Crystal record: Sc3In3SnGe2Al3 (P-1)

This crystal was modelled from ScZnGaAl (Pmmm) by replacing Zn by In, then replacing Ga by Sn, then replacing 66.7% of the Sn by Ge in an ordered pattern.

How was it computed?
The geometry is from r2SCAN (500 eV cutoff) under symmetry constraints. Values from PBEsol and the machine-learned potential PET-OMat-S follow a separate relaxation.

Computing times, on virtual CPUs of a shared Intel Xeon server
Method | k-points | One run
r2SCAN | 6×6×4 | 2.7 min on 2 CPUs
PBEsol | 6×6×4 | 3.5 min on 1 CPU
PET-OMat-S | n/a | under 1 s on 1 CPU
One run is the wall time to compute the 12-atom cell from scratch, at fixed geometry with those k-points, plus any analysis of its bands, orbitals and charges, which differs between methods.

The density of states is a broadened average over interpolated bands, and can be 20% or more from the value at the Fermi level itself.

Where are the atoms?
Triclinic, P-1 (No. 2), with a = 5.867 Å, b = 6.229 Å, c = 7.460 Å, α = 95.5°, β = 90.0°, γ = 117.9°
Al 2i (0.169, 0.334, 0.834), 1f (1/2, 0, 1/2)
Sc 2i (0.326, 0.157, 0.157), 1g (0, 1/2, 1/2)
In 2i (0.322, 0.661, 0.161), 1b (0, 0, 1/2)
Ge 2i (0.824, 0.153, 0.175)
Sn 1h (1/2, 1/2, 1/2)

What does the calculation predict?
Property | Method and value
Formation energy (eV/atom) | r2SCAN gives −0.336, PBEsol gives −0.372, PET-OMat-S gives −0.324
Volume per atom (Å³) | r2SCAN gives 19.95, PBEsol gives 19.53, PET-OMat-S gives 20.37
Bulk modulus (GPa) | PBEsol gives 78, PET-OMat-S gives 71
Density of states within 0.4 eV of E_F (states/eV per atom) | r2SCAN gives 0.39, PBEsol gives 0.42

It has no band gap in r2SCAN.

What is known of its stability?
At 0 K, r2SCAN finds a vibration that is very soft or unstable, though PBEsol finds no imaginary vibration at the zone centre. Its r2SCAN energy of mixing from ScInSnAl and ScInGeAl in the Pmmm structure is +6 meV/atom.